Relaxed structures: Ba2SrTi3O9

A uniaxial stress strained Ba2SrTi3O9 along [001]. Positive strain is tensile. The atoms and the rest of the lattice relaxed, so that the only stress is the imposed one.

Ba2SrTi3O9 (P4/mmm), unstable to distortion according to a learned potential, relaxed in PBE:
{"group": "P4/mmm", "cell": {"a": 3.992, "c": 11.975}, "sites": [["Ba", "2h", 0.5, 0.5, 0.1689], ["O", "1b", 0, 0, 0.5], ["O", "2f", 0, 0.5, 0], ["O", "2g", 0, 0, 0.1684], ["O", "4i", 0, 0.5, 0.3396], ["Sr", "1d", 0.5, 0.5, 0.5], ["Ti", "1a", 0, 0, 0], ["Ti", "2g", 0, 0, 0.3375]]}

Ba2SrTi3O9 (P4/mmm), -1% uniaxial strain along [001], relaxed in PBE:
{"group": "P4/mmm", "cell": {"a": 4.003, "c": 11.855}, "sites": [["Ba", "2h", 0.5, 0.5, 0.1689], ["O", "1b", 0, 0, 0.5], ["O", "2f", 0, 0.5, 0], ["O", "2g", 0, 0, 0.1684], ["O", "4i", 0, 0.5, 0.3396], ["Sr", "1d", 0.5, 0.5, 0.5], ["Ti", "1a", 0, 0, 0], ["Ti", "2g", 0, 0, 0.3373]]}

Ba2SrTi3O9 (P4/mmm), -0.5% uniaxial strain along [001], relaxed in PBE:
{"group": "P4/mmm", "cell": {"a": 3.997, "c": 11.915}, "sites": [["Ba", "2h", 0.5, 0.5, 0.1689], ["O", "1b", 0, 0, 0.5], ["O", "2f", 0, 0.5, 0], ["O", "2g", 0, 0, 0.1684], ["O", "4i", 0, 0.5, 0.3396], ["Sr", "1d", 0.5, 0.5, 0.5], ["Ti", "1a", 0, 0, 0], ["Ti", "2g", 0, 0, 0.3374]]}

Ba2SrTi3O9 (P4/mmm), +0.5% uniaxial strain along [001], relaxed in PBE:
{"group": "P4/mmm", "cell": {"a": 3.987, "c": 12.035}, "sites": [["Ba", "2h", 0.5, 0.5, 0.1689], ["O", "1b", 0, 0, 0.5], ["O", "2f", 0, 0.5, 0], ["O", "2g", 0, 0, 0.1685], ["O", "4i", 0, 0.5, 0.3397], ["Sr", "1d", 0.5, 0.5, 0.5], ["Ti", "1a", 0, 0, 0], ["Ti", "2g", 0, 0, 0.3377]]}

Ba2SrTi3O9 (P4/mmm), +1% uniaxial strain along [001], relaxed in PBE:
{"group": "P4/mmm", "cell": {"a": 3.982, "c": 12.095}, "sites": [["Ba", "2h", 0.5, 0.5, 0.1689], ["O", "1b", 0, 0, 0.5], ["O", "2f", 0, 0.5, 0], ["O", "2g", 0, 0, 0.1685], ["O", "4i", 0, 0.5, 0.3397], ["Sr", "1d", 0.5, 0.5, 0.5], ["Ti", "1a", 0, 0, 0], ["Ti", "2g", 0, 0, 0.3378]]}

Ba2SrTi3O9 (P4/mmm), +1% uniaxial strain along [001], other dimensions held, relaxed in PBE:
{"group": "P4/mmm", "cell": {"a": 3.992, "c": 12.095}, "sites": [["Ba", "2h", 0.5, 0.5, 0.1689], ["O", "1b", 0, 0, 0.5], ["O", "2f", 0, 0.5, 0], ["O", "2g", 0, 0, 0.1685], ["O", "4i", 0, 0.5, 0.3397], ["Sr", "1d", 0.5, 0.5, 0.5], ["Ti", "1a", 0, 0, 0], ["Ti", "2g", 0, 0, 0.3378]]}
